Relaxed structures: Mo2SeTe3

A uniaxial stress strained Mo2SeTe3 along [0001]. Positive strain is tensile. The atoms and the rest of the lattice relaxed, so that the only stress is the imposed one.

Mo2SeTe3 (P3m1), -2% uniaxial strain along [0001], relaxed in rVV10:
{"group": "P3m1", "cell": {"a": 3.544, "c": 13.667}, "sites": [["Mo", "1a", 0, 0, 0.7451], ["Mo", "1c", "2/3", "1/3", 0.2611], ["Se", "1a", 0, 0, 0.3785], ["Te", "1a", 0, 0, 0.1254], ["Te", "1c", "2/3", "1/3", 0.6104], ["Te", "1c", "2/3", "1/3", 0.8795]]}

Mo2SeTe3 (P3m1), -1% uniaxial strain along [0001], relaxed in rVV10:
{"group": "P3m1", "cell": {"a": 3.54, "c": 13.807}, "sites": [["Mo", "1a", 0, 0, 0.7451], ["Mo", "1c", "2/3", "1/3", 0.2611], ["Se", "1a", 0, 0, 0.3776], ["Te", "1a", 0, 0, 0.1265], ["Te", "1c", "2/3", "1/3", 0.6113], ["Te", "1c", "2/3", "1/3", 0.8784]]}

Mo2SeTe3 (P3m1), +1% uniaxial strain along [0001], relaxed in rVV10:
{"group": "P3m1", "cell": {"a": 3.534, "c": 14.086}, "sites": [["Mo", "1a", 0, 0, 0.7449], ["Mo", "1c", "2/3", "1/3", 0.2611], ["Se", "1a", 0, 0, 0.3758], ["Te", "1a", 0, 0, 0.1287], ["Te", "1c", "2/3", "1/3", 0.6133], ["Te", "1c", "2/3", "1/3", 0.8761]]}

Mo2SeTe3 (P3m1), +2% uniaxial strain along [0001], relaxed in rVV10:
{"group": "P3m1", "cell": {"a": 3.531, "c": 14.225}, "sites": [["Mo", "1a", 0, 0, 0.7448], ["Mo", "1c", "2/3", "1/3", 0.2612], ["Se", "1a", 0, 0, 0.3748], ["Te", "1a", 0, 0, 0.1299], ["Te", "1c", "2/3", "1/3", 0.6144], ["Te", "1c", "2/3", "1/3", 0.875]]}

Mo2SeTe3 (P3m1), +2% uniaxial strain along [0001], other dimensions held, relaxed in rVV10:
{"group": "P3m1", "cell": {"a": 3.537, "c": 14.225}, "sites": [["Mo", "1a", 0, 0, 0.7448], ["Mo", "1c", "2/3", "1/3", 0.2612], ["Se", "1a", 0, 0, 0.3747], ["Te", "1a", 0, 0, 0.13], ["Te", "1c", "2/3", "1/3", 0.6145], ["Te", "1c", "2/3", "1/3", 0.8748]]}
